Trigonal RbLiBi2O6 from first principles

This crystal was modelled from KLiNb2O6 (R3; itself made from LiNbO3 by substitution) by replacing Nb by Bi, then replacing K by Rb.

How was it computed?
Structure relaxed by PBEsol in the program Quantum ESPRESSO. Also run on that structure: the hybrid HSE06@PBE (GPAW) and r2SCAN (VASP). Relaxed separately: the machine-learned potential MACE-MPA-0.

Computing times, on virtual CPUs of a shared server
Method | k-points | One run
PBEsol (Quantum ESPRESSO) | 6×6×6 | 2.4 min on 6 CPUs
r2SCAN (VASP) | 6×6×6 | not given
HSE06@PBE (GPAW) | 3×3×3 | not given
MACE-MPA-0 | n/a | under 1 s on 1 CPU
One run is the wall time to compute the 10-atom cell from scratch, at fixed geometry with those k-points, plus any analysis of its bands, orbitals and charges, which differs between methods.

Spin-orbit coupling is left out of the properties listed below, though the crystal holds Bi.

Where are the atoms?
The crystal is trigonal (R3). Its primitive cell in POSCAR format:
RbLiBi2O6
1.0
0 3.3502 -4.8777
2.9014 -1.6751 -4.8777
-2.9014 -1.6751 -4.8777
Li O Rb Bi
1 6 1 2
Direct
0.7996 0.7996 0.7996
0.1313 0.3531 0.7364
0.7364 0.1313 0.3531
0.3531 0.7364 0.1313
0.2002 0.7892 0.6978
0.7892 0.6978 0.2002
0.6978 0.2002 0.7892
0.2453 0.2453 0.2453
0.9988 0.9988 0.9988
0.4921 0.4921 0.4921

Li has 6 O at 2.10 to 2.42 Å; Bi has 6 O at 2.11 to 2.17 Å.

What is known of its stability?
At 0 K, MACE-MPA-0 finds no imaginary vibration in a supercell of 80 atoms.

What does the calculation predict?
Property | Method and value
Band gap (eV) | PBEsol gives 0.12, HSE06@PBE gives 0.57, r2SCAN gives 0.21
Formation energy (eV/atom) | PBEsol gives −1.077, MACE-MPA-0 gives −1.213
Volume per atom (Å³) | PBEsol gives 14.22, MACE-MPA-0 gives 14.94
Bulk modulus (GPa) | MACE-MPA-0 gives 58

The PBEsol gap is so narrow that the bands may be crossed or inverted.